Orthorhombic Fe3Pt2Ni7 from first principles

This crystal was modelled from Fe3Co2Ni7 (Pmmm; itself made from Ni3Fe by substitution) by replacing Co by Pt.

We optimised the atoms and lattice with plane-wave PBE in VASP, keeping the symmetry. We then ran rSCAN (VASP) on the result. For comparison we relaxed it with the machine-learned potential MACE-MPA-0.

Computing times, on virtual CPUs of a shared server
Method | k-points | One run
PBE (VASP) | 9×9×3 | 3.7 min on 12 CPUs
rSCAN (VASP) | 9×9×3 | 12 min on 16 CPUs
MACE-MPA-0 | n/a | under 1 s on 1 CPU
One run is the wall time to compute the 12-atom cell from scratch, at fixed geometry with those k-points, plus any analysis of its bands, orbitals and charges, which differs between methods.

The density of states is a broadened average over interpolated bands, and can be 20% or more from the value at the Fermi level itself. The spins were started parallel, and another order may lie lower.

The crystal is orthorhombic (Pmmm). Its primitive cell in fractional coordinates:
a, b, c = 3.642, 3.648, 10.878 Å; α, β, γ = 90°, 90°, 90°
Fe 0 0 0
Fe 0 0 0.657
Fe 0 0 0.343
Pt 0 0.5 0.8289
Pt 0 0.5 0.1711
Ni 0.5 0 0.8284
Ni 0.5 0.5 0
Ni 0 0.5 0.5
Ni 0.5 0 0.5
Ni 0.5 0.5 0.6584
Ni 0.5 0 0.1716
Ni 0.5 0.5 0.3416

Property | PBE | MACE-MPA-0 | rSCAN
Formation energy (eV/atom) | −0.135 | −0.139 | n/a
Spin moment per atom (μB) | 1.18 | n/a | 1.31
Volume per atom (Å³) | 12.04 | 12.09 | n/a
Bulk modulus (GPa) | n/a | 215 | n/a
Density of states within 0.4 eV of E_F (states/eV per atom) | 0.92 | n/a | 0.65

It has no band gap in PBE, and the states at the Fermi level are mainly Ni d and Fe d. Local-orbital PBE in the program CP2K has no result, as it didn't converge within the allowed steps.

At 0 K, MACE-MPA-0 finds no imaginary vibration in a supercell of 48 atoms.